Orthorhombic PuSn2 from first principles

This crystal was modelled from PuGa2 (P6/mmm) by replacing Ga by Al, then replacing Al by Sn.

How was it computed?
Structure relaxed by PBEsol in our DFT code. Relaxed separately: the hybrid HSE06 (our DFT code).

Computing times, on virtual CPUs of a shared AMD EPYC server
Method | k-points | One run
PBEsol (our DFT code) | 9×9×9 | 2 min on 2 CPUs
MS1 (VASP) | 9×9×9 | not given
HISS (our DFT code) | 7×7×7 | 18 min on 16 CPUs
HSE06 (our DFT code) | 7×7×7 | 5.4 min on 16 CPUs
One run is the wall time to compute the 6-atom cell from scratch, at fixed geometry with those k-points, plus any analysis of its bands, orbitals and charges, which differs between methods.

Several 5f metals to which DFT gives moments, such as δ-Pu and UAl2, really have no magnetic order. Spin-orbit coupling is strong in a 5f shell, and a method leaves it out unless its name or settings say otherwise. Spin-orbit coupling splits 5f bands by about 1 eV, so the gaps, masses and densities of states of a method without it are rough. Energies that count from Pu use its fcc form with parallel spins, and not the stable α phase. PBEsol: Without a Hubbard U, the 5f levels lie too near the Fermi level, and PBEsol's volumes for magnetic 5f compounds are typically 4 to 5% below the measured ones. HSE06: A partly filled 5f shell can settle in one of several states, which need not be the lowest, nor the same in every cell. HSE06 tends to make a metal's bands too wide and its moments too large, so a GGA is often nearer to measurement. The density of states is a broadened average over interpolated bands, and can be 20% or more from the value at the Fermi level itself. Bulk PuSn2 was computed with one antiparallel order, which can lower its symmetry. At its relaxed geometry under PBEsol, the parallel order ends within 15 meV per magnetic atom, so the true order is left open.

Where are the atoms?
Orthorhombic, Cmmm (No. 65), with a = 5.272 Å, b = 8.622 Å, c = 3.281 Å
Sn 4j (0, 0.333, 1/2)
Pu 2a (0, 0, 0)

What does the calculation predict?
Property | PBEsol | HSE06
Formation energy (eV/atom) | −0.375 | n/a
Volume per atom (Å³) | 24.85 | 27.19
Density of states within 0.4 eV of E_F (states/eV per atom) | 2.30 | 0.54

It has no band gap in PBEsol, and the states at the Fermi level are mainly Pu f. It has none in HISS or HSE06 either. In VASP, PBEsol gives a formation energy of −0.328 eV/atom. r2SCAN in the program VASP has no result, as it relaxes the crystal to another structure.

What is known of its stability?
At 0 K, the machine-learned potential PET-OMat-S finds almost no stiffness against one strain.